Relaxed structures: HgF2

Hydrostatic pressure was applied to HgF2. The atoms and the lattice relaxed at each pressure.

HgF2 (Fm-3m), relaxed in r2SCAN (VASP):
{"group": "Fm-3m", "cell": {"a": 5.563}, "sites": [["F", "8c", 0.25, 0.25, 0.25], ["Hg", "4a", 0, 0, 0]]}

HgF2 (Fm-3m), at 1.5 GPa, relaxed in r2SCAN (VASP):
{"group": "Fm-3m", "cell": {"a": 5.537}, "sites": [["F", "8c", 0.25, 0.25, 0.25], ["Hg", "4a", 0, 0, 0]]}

HgF2 (Fm-3m), at 1.5 GPa, relaxed in PBEsol (VASP):
{"group": "Fm-3m", "cell": {"a": 5.523}, "sites": [["F", "8c", 0.25, 0.25, 0.25], ["Hg", "4a", 0, 0, 0]]}

HgF2 (Fm-3m), at 1.5 GPa, relaxed in PBE (Quantum ESPRESSO):
{"group": "Fm-3m", "cell": {"a": 5.603}, "sites": [["F", "8c", 0.25, 0.25, 0.25], ["Hg", "4a", 0, 0, 0]]}

HgF2 (Fm-3m), at 3 GPa, relaxed in r2SCAN (VASP):
{"group": "Fm-3m", "cell": {"a": 5.514}, "sites": [["F", "8c", 0.25, 0.25, 0.25], ["Hg", "4a", 0, 0, 0]]}

HgF2 (Fm-3m), at 3 GPa, relaxed in PBEsol (VASP):
{"group": "Fm-3m", "cell": {"a": 5.498}, "sites": [["F", "8c", 0.25, 0.25, 0.25], ["Hg", "4a", 0, 0, 0]]}

HgF2 (Fm-3m), at 3 GPa, relaxed in PBE (Quantum ESPRESSO):
{"group": "Fm-3m", "cell": {"a": 5.575}, "sites": [["F", "8c", 0.25, 0.25, 0.25], ["Hg", "4a", 0, 0, 0]]}

HgF2 (Fm-3m), at 6 GPa, relaxed in r2SCAN (VASP):
{"group": "Fm-3m", "cell": {"a": 5.471}, "sites": [["F", "8c", 0.25, 0.25, 0.25], ["Hg", "4a", 0, 0, 0]]}

HgF2 (Fm-3m), at 6 GPa, relaxed in PBEsol (VASP):
{"group": "Fm-3m", "cell": {"a": 5.454}, "sites": [["F", "8c", 0.25, 0.25, 0.25], ["Hg", "4a", 0, 0, 0]]}

HgF2 (Fm-3m), at 6 GPa, relaxed in PBE (Quantum ESPRESSO):
{"group": "Fm-3m", "cell": {"a": 5.523}, "sites": [["F", "8c", 0.25, 0.25, 0.25], ["Hg", "4a", 0, 0, 0]]}
